Relaxed structures: AsS2

In AsS2, one S atom in 16 (site 1 of 8) was replaced by Si or Ge. All runs used one cell of 24 atoms, in which the atoms and the lattice relaxed.

AsS2 (P21), relaxed in HSE06+D3 (VASP):
{"group": "P2_1", "cell": {"a": 7.247, "b": 10.225, "c": 8.042, "beta": 106.52}, "sites": [["As", "2a", 0.0392, 0.9999, 0.3752], ["As", "2a", 0.1115, 0.5087, 0.1564], ["As", "2a", 0.264, 0.2926, 0.9379], ["As", "2a", 0.4087, 0.3002, 0.4689], ["S", "2a", 0.0529, 0.2919, 0.6656], ["S", "2a", 0.0586, 0.2934, 0.11], ["S", "2a", 0.2325, 0.9715, 0.6527], ["S", "2a", 0.2689, 0.0045, 0.2273], ["S", "2a", 0.3124, 0.5081, 0.9815], ["S", "2a", 0.3175, 0.5088, 0.4299], ["S", "2a", 0.3616, 0.7939, 0.6772], ["S", "2a", 0.4002, 0.8276, 0.2518]]}

Si substituting for S (site 1 of 8) in AsS2 (P21), 1 in 16, relaxed in HSE06+D3 (VASP):
24
Lattice="-7.1284 -0.0161 0.015 2.2503 0.0454 -7.7709 -0.0221 -10.2378 0.0538" pbc="T T T"
S -0.063 -5 -7.623
As 0.183 -7.198 -7.247
S -4.859 -2.101 -6.724
As -4.444 -10.149 -6.34
S -3.515 -5.02 -5.938
S -2.63 -6.838 -5.764
S -0.917 -1.939 -5.439
S 1.074 -7.197 -5.151
S -0.237 -0.038 -5.128
As -5.544 -5.061 -4.808
As -2.768 -2.123 -4.158
S -3.531 -0.035 -4.228
As -1.915 -7.151 -3.614
S -1.262 -5.029 -3.289
As 0.653 -10.105 -2.98
S -4.754 -5.334 -2.675
Si 0.605 -2.305 -2.676
S -3.901 -7.175 -2.496
S -1.63 -1.846 -2.026
S -1.282 -10.085 -1.689
As -0.431 -5.071 -1.162
S -0.168 -7.267 -0.801
As -5.385 -2.233 -0.448
S -4.938 -0.024 -0.069

Si substituting for S (site 1 of 8) in AsS2 (P21), 1 in 16, relaxed in rVV10 (our DFT code):
24
Lattice="-7.0538 -0.0164 -0.048 2.1582 0.0777 -7.6768 -0.0223 -10.2112 0.0958" pbc="T T T"
S -0.247 -4.902 -7.439
As -0.067 -7.171 -7.134
S -4.7 -2.101 -6.692
As -4.439 -10.005 -6.393
S -3.547 -5.004 -5.967
S -2.747 -6.911 -5.779
S -0.913 -1.947 -5.471
S -0.267 0.013 -5.157
S 0.938 -7.227 -5.003
As -5.669 -5 -4.741
As -2.857 -2.128 -4.172
S -3.563 -10.159 -4.072
As -1.922 -7.189 -3.55
S -1.346 -4.97 -3.285
As 0.734 -10.024 -2.921
Si 0.662 -2.292 -2.677
S -4.753 -5.251 -2.563
S -3.964 -7.176 -2.357
S -1.579 -1.884 -1.931
S -1.273 -10.039 -1.499
As -0.434 -5.039 -1.092
S -0.209 -7.298 -0.796
As -5.084 -2.223 -0.552
S -4.748 -10.131 -0.124

Si substituting for S (site 1 of 8) in AsS2 (P21), 1 in 16, relaxed in r2SCAN+D3(BJ) (our DFT code):
24
Lattice="-7.0282 -0.0033 -0.0362 2.163 0.0445 -7.6579 -0.0034 -10.1228 0.0576" pbc="T T T"
S -0.168 -4.937 -7.488
As 0.088 -7.145 -7.13
S -4.783 -2.077 -6.674
As -4.397 -9.977 -6.342
S -3.469 -4.969 -5.935
S -2.639 -6.829 -5.741
S -0.955 -1.937 -5.417
S -0.288 -0.011 -5.106
S 1.022 -7.144 -5.036
As -5.524 -4.97 -4.771
S -3.54 0.005 -4.17
As -2.823 -2.112 -4.121
As -1.892 -7.113 -3.568
S -1.274 -4.96 -3.283
As 0.662 -9.948 -2.957
Si 0.616 -2.26 -2.663
S -4.696 -5.228 -2.628
S -3.886 -7.108 -2.426
S -1.616 -1.848 -1.963
S -1.28 -9.949 -1.594
As -0.42 -5.003 -1.142
S -0.138 -7.206 -0.801
As -5.211 -2.196 -0.522
S -4.787 -10.085 -0.101

Si substituting for S (site 1 of 8) in AsS2 (P21), 1 in 16, relaxed in r2SCAN+rVV10 (our DFT code):
24
Lattice="-7.0227 0.0049 -0.0368 2.1606 0.0359 -7.6473 0.0084 -10.1091 0.0497" pbc="T T T"
S -0.144 -4.925 -7.485
As 0.103 -7.137 -7.131
S -4.787 -2.078 -6.66
As -4.389 -9.96 -6.349
S -3.448 -4.958 -5.938
S -2.625 -6.824 -5.744
S -0.965 -1.951 -5.401
S -0.301 -0.02 -5.101
S 1.038 -7.14 -5.031
As -5.507 -4.953 -4.77
S -3.544 0.01 -4.161
As -2.843 -2.114 -4.109
As -1.871 -7.104 -3.568
S -1.25 -4.946 -3.295
As 0.669 -9.946 -2.96
Si 0.58 -2.271 -2.658
S -4.672 -5.206 -2.625
S -3.866 -7.091 -2.42
S -1.629 -1.85 -1.947
S -1.273 -9.935 -1.589
As -0.388 -4.987 -1.154
S -0.113 -7.195 -0.811
As -5.22 -2.198 -0.53
S -4.772 -10.071 -0.119

Ge substituting for S (site 1 of 8) in AsS2 (P21), 1 in 16, relaxed in HSE06+D3 (VASP):
24
Lattice="-7.1672 -0.0443 0.0056 2.2525 0.0333 -7.8122 -0.0625 -10.3246 0.0265" pbc="T T T"
S -0.134 -5.08 -7.676
As 0.131 -7.277 -7.299
S -4.884 -2.125 -6.79
As -4.51 -10.267 -6.418
S -3.586 -5.105 -5.983
S -2.689 -6.917 -5.805
S -0.898 -1.923 -5.468
S 1.031 -7.271 -5.206
S -0.21 -0.028 -5.145
As -5.614 -5.17 -4.869
S -3.55 -0.046 -4.28
As -2.759 -2.121 -4.198
As -1.972 -7.225 -3.653
S -1.356 -5.099 -3.311
As 0.628 -10.183 -3.02
S -4.843 -5.45 -2.731
Ge 0.721 -2.382 -2.709
S -3.966 -7.277 -2.544
S -1.709 -1.863 -2.063
S -1.312 -10.21 -1.759
As -0.517 -5.13 -1.187
S -0.23 -7.319 -0.822
As -5.335 -2.261 -0.38
S -4.957 -0.038 -0.067

Ge substituting for S (site 1 of 8) in AsS2 (P21), 1 in 16, relaxed in rVV10 (our DFT code):
24
Lattice="-7.0783 -0.028 -0.0663 2.1463 0.0591 -7.7221 -0.039 -10.2358 0.067" pbc="T T T"
S -0.287 -4.945 -7.513
As -0.088 -7.214 -7.209
S -4.753 -2.126 -6.792
As -4.486 -10.08 -6.463
S -3.574 -5.04 -6.039
S -2.773 -6.946 -5.838
S -0.93 -1.934 -5.472
S -0.279 0.024 -5.164
S 0.923 -7.26 -5.08
As -5.689 -5.059 -4.841
As -2.87 -2.121 -4.155
S -3.621 -10.192 -4.129
As -1.946 -7.214 -3.607
S -1.395 -4.996 -3.331
As 0.682 -10.015 -2.945
Ge -6.291 -2.376 -2.805
S -4.804 -5.312 -2.645
S -3.993 -7.221 -2.416
S -1.705 -1.888 -1.943
S -1.318 -10.093 -1.569
As -0.479 -5.05 -1.137
S -0.228 -7.3 -0.831
As -5.021 -2.239 -0.491
S -4.785 -10.167 -0.149

Ge substituting for S (site 1 of 8) in AsS2 (P21), 1 in 16, relaxed in r2SCAN+D3(BJ) (our DFT code):
24
Lattice="-7.0544 -0.0135 -0.055 2.151 0.0297 -7.6841 -0.018 -10.1582 0.0341" pbc="T T T"
S -0.211 -4.983 -7.531
As 0.064 -7.191 -7.175
S -4.817 -2.094 -6.752
As -4.446 -10.042 -6.397
S -3.497 -5.015 -5.988
S -2.664 -6.873 -5.78
S -0.973 -1.919 -5.429
S 1.008 -7.184 -5.084
S -0.308 0.005 -5.111
As -5.546 -5.031 -4.841
S -3.588 -0.011 -4.189
As -2.839 -2.113 -4.126
As -1.915 -7.147 -3.604
S -1.326 -4.994 -3.312
As 0.613 -9.952 -2.977
S -4.742 -5.292 -2.687
Ge 0.73 -2.302 -2.715
S -3.916 -7.159 -2.468
S -1.72 -1.864 -1.98
S -1.319 -10.022 -1.646
As -0.466 -5.022 -1.169
S -0.157 -7.216 -0.825
As -5.153 -2.198 -0.479
S -4.82 -10.114 -0.125

Ge substituting for S (site 1 of 8) in AsS2 (P21), 1 in 16, relaxed in r2SCAN+rVV10 (our DFT code):
24
Lattice="-7.0442 -0.0185 -0.0505 2.1527 0.0326 -7.6793 -0.0252 -10.1445 0.0359" pbc="T T T"
S -0.209 -4.97 -7.522
As 0.067 -7.18 -7.169
S -4.816 -2.094 -6.734
As -4.447 -10.023 -6.397
S -3.493 -5.005 -5.98
S -2.663 -6.868 -5.775
S -0.969 -1.926 -5.424
S 1.009 -7.172 -5.072
S -0.304 0.001 -5.111
As -5.546 -5.017 -4.828
S -3.575 0.001 -4.19
As -2.844 -2.111 -4.127
As -1.909 -7.139 -3.597
S -1.32 -4.981 -3.311
As 0.617 -9.948 -2.974
S -4.733 -5.272 -2.673
Ge 0.697 -2.315 -2.713
S -3.91 -7.146 -2.455
S -1.711 -1.866 -1.975
S -1.318 -10.007 -1.637
As -0.458 -5.007 -1.164
S -0.15 -7.206 -0.823
As -5.162 -2.215 -0.48
S -4.819 -10.115 -0.131
